Computed properties of HgSnSTe (C2/m)

This crystal was modelled from PbSnSTe (C2/m; itself made from Pb2STe by substitution) by replacing Pb by Hg.

Method
Structure relaxed by r2SCAN in our DFT code. Relaxed separately: PBEsol (our DFT code) and the machine-learned potential SevenNet-l3i5.

Computing times, on virtual CPUs of a shared AMD EPYC server
Method | k-points | One run
r2SCAN (our DFT code) | 9×9×5 | 2.9 min on 1 CPU
PBEsol (our DFT code) | 9×9×5 | 90 s on 1 CPU
r2SCAN+SOC (our DFT code) | 9×9×5 | 3.3 min on 4 CPUs
HSE06 (VASP) | 5×5×3 | not given
SevenNet-l3i5 | n/a | under 1 s on 1 CPU
One run is the wall time to compute the 8-atom cell from scratch, at fixed geometry with those k-points, plus any analysis of its bands, orbitals and charges, which differs between methods.

A machine-learned potential finds that this structure, once disturbed, distorts and gains at least 68 meV per atom. The formation energy's elemental references include the S8 molecule. The density of states is a broadened average over interpolated bands, and can be 20% or more from the value at the Fermi level itself.

Structure
The crystal is monoclinic (C2/m). Its primitive cell in POSCAR format:
HgSnSTe
1.0
6.8885 -2.0854 0.2071
6.8885 2.0854 0.2071
-1.0311 0 7.4482
S Sn Te Hg
2 2 2 2
Direct
0.7595 0.7595 0.7741
0.2405 0.2405 0.2259
0.8579 0.8579 0.1243
0.1421 0.1421 0.8757
0.5 0.5 0
0 0 0.5
0.3754 0.3754 0.6412
0.6246 0.6246 0.3588

Stability
At 0 K, r2SCAN finds it unstable, with imaginary vibration at the zone centre (down to 42i cm⁻¹).

Properties
Formation energy (eV/atom): r2SCAN gives −0.182, PBEsol gives −0.203, SevenNet-l3i5 gives −0.170
Volume per atom (Å³): r2SCAN gives 26.86, PBEsol gives 25.26, SevenNet-l3i5 gives 26.78
Density of states at E_F (states/eV per atom): r2SCAN gives 0.30, PBEsol gives 0.30
Highest phonon at Γ (cm⁻¹): r2SCAN gives 165, PBEsol gives 171, SevenNet-l3i5 gives 150

It has no band gap in r2SCAN. The hybrid HSE06 in our DFT code has no result, as it relaxes the crystal to another structure. The hybrid HISS in our DFT code has no result, as it relaxes the crystal to another structure.